Crystal record: Mg6LaSc (P4/mmm)

The starting structure is a calculated one from the Open Quantum Materials Database.

How was it computed?
Structure relaxed by r2SCAN in our DFT code. Relaxed separately: PBEsol (our DFT code).

Computing times, on virtual CPUs of a shared AMD EPYC server
Method | k-points | One run
r2SCAN (our DFT code) | 7×7×5 | 38 s on 1 CPU
PBEsol (our DFT code) | 7×7×5 | 20 s on 1 CPU
r2SCAN-L (VASP) | 7×7×5 | not given
TPSS (VASP) | 7×7×5 | not given
HSE06 (our DFT code) | 6×6×4 | 41 s on 4 CPUs
HISS (our DFT code) | 6×6×4 | 44 s on 4 CPUs
One run is the wall time to compute the 8-atom cell from scratch, at fixed geometry with those k-points, plus any analysis of its bands, orbitals and charges, which differs between methods.

The resistivity is only the part that phonons cause in a perfect, ordered crystal, by the Boltzmann equation with harmonic phonons and no thermal expansion. In tests, half of 74 compounds measured 1.1 to 2 times r2SCAN's value, or 1.2 to 2.1 times PBEsol's, in part from their defects. A quarter measured more, carbides often several times as much, and a few about a third less than was computed. The mean over directions is the inverse of the mean conductivity, and is near a polycrystal's value.

Where are the atoms?
The crystal is tetragonal (P4/mmm). Its primitive cell in JSON:
{"lattice_angstrom": [[5.163, 0.0, 0.0], [0.0, 5.163, 0.0], [0.0, 0.0, 7.3624]], "species": ["Mg", "Mg", "Mg", "Mg", "Mg", "Mg", "Sc", "La"], "fractional": [[0.0, 0.0, 0.5], [0.5, 0.5, 0.0], [0.0, 0.5, 0.2691], [0.0, 0.5, 0.7309], [0.5, 0.0, 0.2691], [0.5, 0.0, 0.7309], [0.5, 0.5, 0.5], [0.0, 0.0, 0.0]]}

What does the calculation predict?
Formation energy (eV/atom): r2SCAN gives −0.079, PBEsol gives −0.064
Volume per atom (Å³): r2SCAN gives 24.53, PBEsol gives 23.95
Resistivity from phonons at 300 K (mean over directions), in μΩ cm: r2SCAN gives 20.9, PBEsol gives 22.5
Bulk modulus (GPa): PBEsol gives 41

It has no band gap in r2SCAN. It has none in HSE06 or HISS either.

What is known of its stability?
At 0 K, r2SCAN finds no imaginary vibration in a supercell of 64 atoms.